Computed properties of NbV2Sb (Cmcm)

NbV2Sb was derived from NbV2P (Cmcm) by replacing P by Sb.

Method
Structure relaxed by r2SCAN in the program VASP. Relaxed separately: PBEsol (GPAW) and the machine-learned potential PET-MAD-S 1.6.

Computing times, on virtual CPUs of a shared Intel Xeon server
Method | k-points | One run
r2SCAN (VASP) | 12×12×5 | not given
r2SCAN (GPAW) | 12×12×5 | 11 min on 8 CPUs
PBEsol (GPAW) | 12×12×5 | 3 min on 8 CPUs
MS1 (VASP) | 12×12×5 | not given
PET-MAD-S 1.6 | n/a | under 1 s on 1 CPU
PBEsol+DMFT (w2dynamics) | 10×10×4 | not given
One run is the wall time to compute the 8-atom cell from scratch, at fixed geometry with those k-points, plus any analysis of its bands, orbitals and charges, which differs between methods. DMFT's k-points and times are for primitive cells, which can have fewer atoms, and one run covers its bands and all the iterations of its loop.

The density of states is a broadened average over interpolated bands, and can be 20% or more from the value at the Fermi level itself.

Structure
The crystal is orthorhombic (Cmcm). Its primitive cell in POSCAR format:
NbV2Sb
1.0
4.3546 3.3466 0
-5.4893 -0.1723 0
0 0 7.7768
Sb V Nb
2 4 2
Direct
0.2464 0.7536 0.25
0.7536 0.2464 0.75
0.6091 0.3909 0.0446
0.3909 0.6091 0.9554
0.3909 0.6091 0.5446
0.6091 0.3909 0.4554
0.9718 0.0282 0.25
0.0282 0.9718 0.75

Properties
Property | r2SCAN | PBEsol | PET-MAD-S 1.6
Formation energy (eV/atom) | −0.043 | −0.040 | −0.016
Volume per atom (Å³) | 17.13 | 16.65 | 17.23
Density of states at E_F (states/eV per atom) | 0.78 | 0.82 | n/a

It has no band gap in r2SCAN, and the states at the Fermi level are mainly V d. Dynamical mean-field theory (PBEsol+DMFT in w2dynamics; U = 3 eV and J = 0.48 eV on Nb d; U = 4.9 eV and J = 0.64 eV on V d; a static U of 2 eV on Sb p) describes the paramagnet at 600 K. Such results depend on U and J, and some true Mott insulators stay metals. The paramagnet is a Fermi liquid. It has a mass enhancement of 1.4 and no large unscreened d moment.

Stability
At 0 K, PET-MAD-S 1.6 finds it unstable, with imaginary vibration at the zone centre (down to 43i cm⁻¹).